Relaxed structures: TaSe2

In a sheet of TaSe2, every Se atom was replaced by S or Te. Each began in the structure of TaSe2, and the atoms and the in-plane lattice relaxed within its symmetry.

A sheet of TaSe2, relaxed in PBEsol (GPAW):
3
Lattice="3.4348 0 0 -1.7174 2.9747 0 0 0 16.3418" pbc="T T F"
Se 1.717 0.992 6.513
Ta 0 0 8.171
Se 0 1.983 9.828

A sheet of TaS2, relaxed in PBEsol (GPAW):
3
Lattice="3.3295 0 0 -1.6647 2.8834 0 0 0 16.1549" pbc="T T F"
S 1.665 0.961 6.542
Ta 0 0 8.077
S 0 1.922 9.613

A sheet of TaS2, relaxed in PBE (CP2K):
3
Lattice="3.374 0 0 -1.687 2.9219 0 0 0 16.1549" pbc="T T F"
S 1.687 0.974 6.55
Ta 0 0 8.077
S 0 1.948 9.605

A sheet of TaTe2, relaxed in PBEsol (GPAW):
3
Lattice="3.5992 0 0 -1.7996 3.117 0 0 0 16.6296" pbc="T T F"
Te 1.8 1.039 6.474
Ta 0 0 8.315
Te 0 2.078 10.156

A sheet of TaS2, held on the lattice of TaSe2, relaxed in PBEsol (GPAW):
3
Lattice="3.4349 0 0 -1.7174 2.9747 0 0 0 16.3418" pbc="T T F"
S 1.717 0.992 6.683
Ta 0 0 8.171
S 0 1.983 9.659

A sheet of TaS2, held on the lattice of TaSe2, relaxed in r2SCAN (VASP):
3
Lattice="3.5148 0 0 -1.7574 3.0439 0 0 0 16.3418" pbc="T T F"
S 1.757 1.015 6.716
Ta 0 0 8.171
S 0 2.029 9.626

A sheet of TaS2, held on the lattice of TaSe2, relaxed in PBE (CP2K):
3
Lattice="3.5078 0 0 -1.7539 3.0378 0 0 0 16.3418" pbc="T T F"
S 1.754 1.013 6.702
Ta 0 0 8.171
S 0 2.025 9.64
